Relaxed structures: Sc3Y2N5

Films of Sc3Y2N5 with (110) faces were cut to different thicknesses. Each has the bulk's composition, and bare surfaces. Indices refer to the conventional cell of the ordered crystal (I4/mmm). On the cubic axes of the simpler crystal in which Sc and Y aren't told apart, (110) is of the type {100}. The in-plane lattice was held at the bulk's, and all atoms relaxed.

The (110) surface of Sc3Y2N5 (I4/mmm), 4.7 Å film, relaxed in PBE:
20
Lattice="4.7058 0 0 -2.3529 11.6549 0 0 0 15.3529" pbc="T T F"
Y 2.353 4.581 6.48
Y 0 7.074 6.48
N 0 0 6.616
Sc 2.353 0 6.62
Sc 0 2.23 6.643
N 2.353 2.211 6.621
N 0 4.546 6.572
N 2.353 7.109 6.572
N 0 9.444 6.621
Sc 2.353 9.425 6.643
Sc 0 0 8.733
N 2.353 0 8.737
N 0 2.211 8.732
Sc 2.353 2.23 8.71
Sc 0 9.425 8.71
N 2.353 9.444 8.732
N 2.353 4.546 8.781
N 0 7.109 8.781
Y 0 4.581 8.873
Y 2.353 7.074 8.873

The (110) surface of Sc3Y2N5 (I4/mmm), 7.1 Å film, relaxed in PBE:
30
Lattice="4.7058 0 0 -2.3529 11.6549 0 0 0 17.7058" pbc="T T F"
Y 2.353 4.539 6.432
Y 0 7.116 6.432
N 0 4.514 6.493
N 2.353 7.141 6.493
N 0 0 6.665
Sc 2.353 0 6.701
Sc 0 2.209 6.684
N 2.353 2.205 6.653
Sc 2.353 9.446 6.684
N 0 9.45 6.653
Sc 0 0 8.853
N 2.353 0 8.853
N 0 2.231 8.853
Sc 2.353 2.275 8.853
Y 0 4.632 8.853
N 2.353 4.573 8.853
Y 2.353 7.023 8.853
N 0 7.082 8.853
Sc 0 9.38 8.853
N 2.353 9.423 8.853
N 0 0 11.041
Sc 2.353 0 11.005
Sc 0 2.209 11.022
Sc 2.353 9.446 11.022
N 2.353 2.205 11.052
N 0 9.45 11.052
N 0 4.514 11.213
N 2.353 7.141 11.213
Y 2.353 4.539 11.274
Y 0 7.116 11.274

The (110) surface of Sc3Y2N5 (I4/mmm), 9.4 Å film, relaxed in PBE:
40
Lattice="4.7058 0 0 -2.3529 11.6549 0 0 0 20.0588" pbc="T T F"
Y 2.353 4.519 6.406
Y 0 7.136 6.406
N 0 4.5 6.479
N 2.353 7.155 6.479
N 0 0 6.714
Sc 2.353 0 6.745
Sc 0 2.184 6.715
N 2.353 2.189 6.691
N 0 9.466 6.691
Sc 2.353 9.471 6.715
Y 0 4.617 8.809
N 2.353 4.571 8.79
Y 2.353 7.038 8.809
N 0 7.084 8.79
Sc 0 0 8.929
N 2.353 0 8.903
N 0 2.233 8.875
Sc 2.353 2.269 8.877
Sc 0 9.386 8.877
N 2.353 9.422 8.875
Sc 2.353 0 11.13
N 0 0 11.156
N 2.353 2.233 11.184
Sc 0 2.269 11.182
N 0 9.422 11.184
Sc 2.353 9.386 11.182
N 0 4.571 11.269
Y 2.353 4.617 11.25
Y 0 7.038 11.25
N 2.353 7.084 11.269
Sc 0 0 13.314
N 2.353 0 13.345
Sc 2.353 2.184 13.344
Sc 0 9.471 13.344
N 0 2.189 13.368
N 2.353 9.466 13.368
N 2.353 4.5 13.579
N 0 7.155 13.579
Y 0 4.519 13.653
Y 2.353 7.136 13.653
